Crystal record: Mg2SnSe4 (Fd-3m)

This crystal was modelled from Mg2GeO4 (Fd-3m) by replacing Ge by Sn, then replacing O by Se.

The geometry is from r2SCAN (VASP, 520 eV cutoff) under symmetry constraints. Single-point runs followed with the hybrid HSE06 (VASP). Values from PBEsol (VASP) follow a separate relaxation.

Computing times, on virtual CPUs of a shared AMD EPYC server
Method | k-points | One run
r2SCAN (VASP) | 4×4×4 | not given
r2SCAN (GPAW) | 4×4×4 | 17 min on 8 CPUs
PBEsol (VASP) | 4×4×4 | not given
LAK (VASP) | 4×4×4 | not given
mTASK (VASP) | 4×4×4 | not given
SCAN0 (VASP) | 3×3×3 | not given
HSE06 (VASP) | 2×2×2 | not given
One run is the wall time to compute the 14-atom cell from scratch, at fixed geometry with those k-points, plus any analysis of its bands, orbitals and charges, which differs between methods. Semilocal runs correct the energies, forces and stresses of HSE06 (VASP) for a coarse k-mesh, and a single run's time leaves them out.

The HSE06 k-mesh is coarse, which can put its gap about 0.1 eV off.

The crystal is cubic (Fd-3m). Its primitive cell in fractional coordinates:
a, b, c = 7.881, 7.881, 7.881 Å; α, β, γ = 60°, 60°, 60°
Se 0.8669 0.8669 0.8669
Se 0.3831 0.3831 0.3831
Se 0.8508 0.3831 0.3831
Se 0.3992 0.8669 0.8669
Se 0.8669 0.8669 0.3992
Se 0.3831 0.3831 0.8508
Se 0.3831 0.8508 0.3831
Se 0.8669 0.3992 0.8669
Mg 0.625 0.625 0.625
Mg 0.125 0.625 0.625
Mg 0.625 0.625 0.125
Mg 0.625 0.125 0.625
Sn 0 0 0
Sn 0.25 0.25 0.25

Mg has 6 Se at 2.70 Å; Sn has 4 Se at 2.57 Å.

Property | Method and value
Band gap (eV) | r2SCAN gives 0.03, HSE06 gives 0.45, PBEsol gives 0.00
Formation energy (eV/atom) | r2SCAN gives −0.973, PBEsol gives −0.805
Volume per atom (Å³) | r2SCAN gives 24.73, PBEsol gives 24.56
Harmonic-mean electron mass (m_e) | HSE06 gives 0.065
Harmonic-mean hole mass (m_e) | HSE06 gives 0.56

The r2SCAN gap is so narrow that the bands may be crossed or inverted. SCAN0 typically makes a semiconductor's gap 0.7 eV too wide. The hybrid SCAN0 in the program VASP disagrees on the band gap, giving 1.27 eV.

At 0 K, the machine-learned potential MACE-MPA-0 finds no imaginary vibration at the zone centre.